Trigonal K2ScTlF6 from first principles

This crystal was modelled from K2ScTlCl6 (R3) by rearranging the K and Tl atoms into a pattern of space group R3, then replacing Cl by F.

Method
GPAW relaxed the cell in PBEsol, with GPAW's PBE PAW data sets, plane waves to 600 eV, Gaussian smearing of 0.02 eV. That geometry also served for the hybrid HSE06 (VASP).

Computing times, on virtual CPUs of a shared Intel Xeon server
Method | k-points | One run
PBEsol (GPAW) | 4×4×4 | 12 min on 8 CPUs
r2SCAN (VASP) | 4×4×4 | not given
HSE06 (VASP) | 2×2×2 | not given
One run is the wall time to compute the 20-atom cell from scratch, at fixed geometry with those k-points, plus any analysis of its bands, orbitals and charges, which differs between methods.

An atom moved by 0.8 Å as the cell relaxed, so its bonds may not be those that it was built with. Spin-orbit coupling is left out of the properties listed below, though the crystal holds Tl.

Structure
The crystal is trigonal (R3). Its primitive cell in extended XYZ format, in Å:
20
Lattice="-6.4441 0 0 3.2221 5.5808 0 3.2221 1.8603 -9.9674" pbc="T T T"
F -0.628 2.201 -1.822
F -0.667 5.964 -6.757
F -1.002 5.025 -1.822
F 2.276 3.177 -6.757
F 1.63 3.936 -1.822
F -1.609 2.021 -6.757
F 1.059 6.199 -4.366
F 4.189 4.262 -9.429
F 1.617 1.564 -4.366
F 1.597 5.403 -9.429
F -2.676 3.399 -4.366
F 3.881 7.077 -9.429
K -3.222 1.86 -9.043
K -3.222 1.86 -2.072
K 3.222 5.581 -7.111
K 3.222 5.581 -3.078
Tl 0 3.721 -4.187
Tl 0 3.721 -8.038
Sc -3.222 1.86 -5.551
Sc 0 3.721 -0.65

Properties
Property | Method and value
Band gap (eV) | PBEsol gives 4.53, HSE06 gives 5.81
Formation energy (eV/atom) | PBEsol gives −3.067
Volume per atom (Å³) | PBEsol gives 17.92

In PBEsol the gap is direct; the valence edge is mainly F p and Tl s.

Stability
At 0 K, the machine-learned potential PET-MAD-S 1.6+D3(BJ) finds a vibration that is very soft or unstable.